Relaxed structures: TaCu3

In TaCu3, every Ta atom was replaced by Ti or Nb. Each began in the structure of TaCu3, and the atoms and the lattice relaxed within its symmetry.

TaCu3 (P4/mmm), relaxed in r2SCAN (VASP):
{"group": "P4/mmm", "cell": {"a": 2.801, "c": 6.716}, "sites": [["Cu", "1b", 0, 0, 0.5], ["Cu", "2h", 0.5, 0.5, 0.2796], ["Ta", "1a", 0, 0, 0]]}

TaCu3 (P4/mmm), relaxed in PBEsol (VASP):
{"group": "P4/mmm", "cell": {"a": 2.76, "c": 6.825}, "sites": [["Cu", "1b", 0, 0, 0.5], ["Cu", "2h", 0.5, 0.5, 0.2775], ["Ta", "1a", 0, 0, 0]]}

TaCu3 (P4/mmm), relaxed in SG4 (VASP):
{"group": "P4/mmm", "cell": {"a": 2.79, "c": 6.697}, "sites": [["Cu", "1b", 0, 0, 0.5], ["Cu", "2h", 0.5, 0.5, 0.2786], ["Ta", "1a", 0, 0, 0]]}

TaCu3 (P4/mmm), relaxed in rSCAN (VASP):
{"group": "P4/mmm", "cell": {"a": 2.781, "c": 6.818}, "sites": [["Cu", "1b", 0, 0, 0.5], ["Cu", "2h", 0.5, 0.5, 0.2793], ["Ta", "1a", 0, 0, 0]]}

TaCu3 (P4/mmm), relaxed in LDA (SIESTA):
{"group": "P4/mmm", "cell": {"a": 2.74, "c": 6.655}, "sites": [["Cu", "1b", 0, 0, 0.5], ["Cu", "2h", 0.5, 0.5, 0.2796], ["Ta", "1a", 0, 0, 0]]}

TiCu3 (P4/mmm), relaxed in r2SCAN (VASP):
{"group": "P4/mmm", "cell": {"a": 2.688, "c": 7.071}, "sites": [["Cu", "1b", 0, 0, 0.5], ["Cu", "2h", 0.5, 0.5, 0.271], ["Ti", "1a", 0, 0, 0]]}

TiCu3 (P4/mmm), relaxed in PBEsol (VASP):
{"group": "P4/mmm", "cell": {"a": 2.64, "c": 7.179}, "sites": [["Cu", "1b", 0, 0, 0.5], ["Cu", "2h", 0.5, 0.5, 0.2689], ["Ti", "1a", 0, 0, 0]]}

TiCu3 (P4/mmm), relaxed in SG4 (VASP):
{"group": "P4/mmm", "cell": {"a": 2.649, "c": 7.163}, "sites": [["Cu", "1b", 0, 0, 0.5], ["Cu", "2h", 0.5, 0.5, 0.2692], ["Ti", "1a", 0, 0, 0]]}

TiCu3 (P4/mmm), relaxed in LDA (SIESTA):
{"group": "P4/mmm", "cell": {"a": 2.584, "c": 7.155}, "sites": [["Cu", "1b", 0, 0, 0.5], ["Cu", "2h", 0.5, 0.5, 0.2702], ["Ti", "1a", 0, 0, 0]]}

NbCu3 (P4/mmm), relaxed in r2SCAN (VASP):
{"group": "P4/mmm", "cell": {"a": 2.667, "c": 7.399}, "sites": [["Cu", "1b", 0, 0, 0.5], ["Cu", "2h", 0.5, 0.5, 0.2777], ["Nb", "1a", 0, 0, 0]]}

NbCu3 (P4/mmm), relaxed in SG4 (VASP):
{"group": "P4/mmm", "cell": {"a": 2.655, "c": 7.367}, "sites": [["Cu", "1b", 0, 0, 0.5], ["Cu", "2h", 0.5, 0.5, 0.2761], ["Nb", "1a", 0, 0, 0]]}

NbCu3 (P4/mmm), relaxed in rSCAN (VASP):
{"group": "P4/mmm", "cell": {"a": 2.662, "c": 7.418}, "sites": [["Cu", "1b", 0, 0, 0.5], ["Cu", "2h", 0.5, 0.5, 0.2777], ["Nb", "1a", 0, 0, 0]]}

NbCu3 (P4/mmm), relaxed in LDA (SIESTA):
{"group": "P4/mmm", "cell": {"a": 2.631, "c": 7.226}, "sites": [["Cu", "1b", 0, 0, 0.5], ["Cu", "2h", 0.5, 0.5, 0.2786], ["Nb", "1a", 0, 0, 0]]}
